Computed properties of Ba3ScPt4 (P4/mmm)

Ba3ScPt4 was modelled from Ca3ScPt4 (P4/mmm) by replacing Ca by Ba.

Our DFT code relaxed the cell in PBEsol, with our DFT code's soft PAW datasets, plane waves to 420 eV, Gaussian smearing of 0.1 eV. A copy was also relaxed with the hybrid HSE06 (our DFT code), the machine-learned potential SevenNet-0 and r2SCAN (our DFT code).

Computing times, on virtual CPUs of a shared AMD EPYC server
Method | k-points | One run
PBEsol (our DFT code) | 12×12×3 | 72 s on 1 CPU
r2SCAN (our DFT code) | 12×12×3 | 71 s on 1 CPU
mBEEF (VASP) | 12×12×3 | not given
HSE06 (our DFT code) | 10×10×3 | 84 s on 8 CPUs
HSE03 (our DFT code) | 10×10×3 | 88 s on 8 CPUs
SevenNet-0 | n/a | under 1 s on 1 CPU
One run is the wall time to compute the 8-atom cell from scratch, at fixed geometry with those k-points, plus any analysis of its bands, orbitals and charges, which differs between methods.

HSE06 tends to make a metal's bands too wide and its moments too large, so a GGA is often nearer to measurement. The density of states is a broadened average over interpolated bands, and can be 20% or more from the value at the Fermi level itself.

Property | PBEsol | HSE06 | SevenNet-0 | r2SCAN
Formation energy (eV/atom) | −0.715 | −0.835 | −0.779 | −0.850
Volume per atom (Å³) | 23.80 | 25.00 | 25.98 | 24.95
Bulk modulus (GPa) | 70 | n/a | n/a | 65
Density of states at E_F (states/eV per atom) | 0.30 | 0.25 | n/a | 0.28
Shear modulus (GPa) | 24 | n/a | n/a | 21
Debye temperature from elasticity (K) | 175 | n/a | n/a | 163
Highest phonon at Γ (cm⁻¹) | 212 | n/a | 181 | 201

It has no band gap in PBEsol. It has none in HSE06 or HSE03 either.

At 0 K, PBEsol finds no imaginary vibration at the zone centre, though SevenNet-0 finds almost no stiffness against one strain.

data_Ba3ScPt4
_symmetry_space_group_name_H-M 'P4/mmm'
_symmetry_Int_Tables_number 123
_cell_length_a 3.543
_cell_length_b 3.543
_cell_length_c 15.166
_cell_angle_alpha 90
_cell_angle_beta 90
_cell_angle_gamma 90
loop_
_atom_site_label
_atom_site_fract_x
_atom_site_fract_y
_atom_site_fract_z
Ba1 0 0 0
Ba2 0 0 0.259
Sc1 0 0 0.5
Pt1 0.5 0.5 0.1318
Pt2 0.5 0.5 0.4086